Computed properties of HgZn5Se6 (C222)

This crystal was derived from HgZn5Te6 (C222; itself made from ZnTe by substitution) by replacing Te by Se.

Our DFT code relaxed the cell in r2SCAN, with our DFT code's soft PAW datasets, plane waves to 500 eV, Gaussian smearing of 0.02 eV. That geometry also served for the hybrid HSE06 (our DFT code).

Computing times, on virtual CPUs of a shared AMD EPYC server
Method | k-points | One run
r2SCAN (our DFT code) | 5×5×5 | 2.4 min on 1 CPU
HSE06 (our DFT code) | 3×3×3 | 81 s on 2 CPUs
r2SCANh (VASP) | 3×3×3 | not given
One run is the wall time to compute the 12-atom cell from scratch, at fixed geometry with those k-points, plus any analysis of its bands, orbitals and charges, which differs between methods.

Spin-orbit coupling is left out of the properties listed below, though the crystal holds Hg. For the thermal conductivity, force constants were fitted to randomly displaced supercells, with k-meshes of their own, for the phonons' Boltzmann equation with three-phonon, four-phonon and isotope scattering. The crystal is perfect, ordered and at its 0 K volume, and conduction and scattering by electrons are left out. With r2SCAN or PBEsol, half of about 90 measured crystals came within a fifth and nine in ten within a factor of 2, not counting the softest and most anharmonic, for which no value is given. Heat that tunnels between modes is added, by Wigner's formula. A random alloy can conduct several times less than an ordered one, and tens of times less if its masses differ widely. A learned potential lacks long-range dipole forces, and is typically 10 to 25% from DFT.

data_HgZn5Se6
_symmetry_space_group_name_H-M 'C222'
_symmetry_Int_Tables_number 21
_cell_length_a 5.749
_cell_length_b 17.243
_cell_length_c 5.749
_cell_angle_alpha 90
_cell_angle_beta 90
_cell_angle_gamma 90
loop_
_atom_site_label
_atom_site_fract_x
_atom_site_fract_y
_atom_site_fract_z
Zn1 0 0.3318 0.5
Zn2 0 0.1702 0
Zn3 0 0.5 0
Se1 0.25 0.25 0.7456
Se2 0.2637 0.0891 0.2346
Hg1 0 0 0.5

Band gap (eV): r2SCAN gives 1.29, HSE06 gives 1.83
Formation energy (eV/atom): r2SCAN gives −0.739
Volume per atom (Å³): r2SCAN gives 23.75
Mean lattice thermal conductivity at 300 K (W/(m K)): r2SCAN gives 3.60

In r2SCAN the gap is direct; the valence edge is mainly Se p; the conduction edge is mainly Zn s and Se s. optPBE-vdW typically makes a semiconductor's gap 1.0 eV too narrow. OptPBE-vdW in the program VASP disagrees on the band gap, giving 0.59 eV. LDA in the program VASP disagrees on the band gap, giving 0.59 eV.

At 0 K, r2SCAN finds no imaginary vibration at the zone centre.